Relaxed structures: CdZn3Te4

Biaxial strain was applied to CdZn3Te4 in the (001) plane. Positive strain is tensile. Indices refer to the conventional cell of the ordered crystal (Cm). On the cubic axes of the simpler crystal in which Zn and Cd aren't told apart, (001) is of the type {311}. The atoms and the rest of the lattice relaxed, so that the only stress is the imposed one.

CdZn3Te4 (Cm), -0.75% biaxial strain in the (001) plane, relaxed in PBEsol (VASP):
{"group": "Cm", "cell": {"a": 14.372, "b": 4.326, "c": 7.618, "beta": 99.47}, "sites": [["Cd", "2a", 0.3736, 0.5, 0.6225], ["Te", "2a", 0.177, 0.5, 0.5593], ["Te", "2a", 0.19, 0, 0.0642], ["Te", "2a", 0.4385, 0.5, 0.299], ["Te", "2a", 0.4439, 0, 0.8298], ["Zn", "2a", 0.1235, 0, 0.3695], ["Zn", "2a", 0.1284, 0.5, 0.8804], ["Zn", "2a", 0.375, 0, 0.1252]]}

CdZn3Te4 (Cm), -1.5% biaxial strain in the (001) plane, relaxed in PBEsol (VASP):
{"group": "Cm", "cell": {"a": 14.264, "b": 4.293, "c": 7.666, "beta": 99.03}, "sites": [["Cd", "2a", 0.3739, 0.5, 0.6221], ["Te", "2a", 0.1767, 0.5, 0.5596], ["Te", "2a", 0.1898, 0, 0.0643], ["Te", "2a", 0.4383, 0.5, 0.2994], ["Te", "2a", 0.4436, 0, 0.8303], ["Zn", "2a", 0.1238, 0, 0.3692], ["Zn", "2a", 0.1287, 0.5, 0.88], ["Zn", "2a", 0.3752, 0, 0.1251]]}

CdZn3Te4 (Cm), -2.25% biaxial strain in the (001) plane, relaxed in PBEsol (VASP):
{"group": "Cm", "cell": {"a": 14.155, "b": 4.26, "c": 7.715, "beta": 98.61}, "sites": [["Cd", "2a", 0.3742, 0.5, 0.6216], ["Te", "2a", 0.1763, 0.5, 0.56], ["Te", "2a", 0.1895, 0, 0.0645], ["Te", "2a", 0.4381, 0.5, 0.2998], ["Te", "2a", 0.4433, 0, 0.8306], ["Zn", "2a", 0.1242, 0, 0.369], ["Zn", "2a", 0.129, 0.5, 0.8797], ["Zn", "2a", 0.3754, 0, 0.1248]]}

CdZn3Te4 (Cm), -2.25% biaxial strain in the (001) plane, other dimensions held, relaxed in PBEsol (VASP):
{"group": "Cm", "cell": {"a": 14.155, "b": 4.26, "c": 7.566, "beta": 99.7}, "sites": [["Cd", "2a", 0.3736, 0.5, 0.621], ["Te", "2a", 0.1763, 0.5, 0.5601], ["Te", "2a", 0.1898, 0, 0.0648], ["Te", "2a", 0.4386, 0.5, 0.2993], ["Te", "2a", 0.4437, 0, 0.8306], ["Zn", "2a", 0.1242, 0, 0.3691], ["Zn", "2a", 0.1288, 0.5, 0.8802], ["Zn", "2a", 0.3751, 0, 0.1249]]}
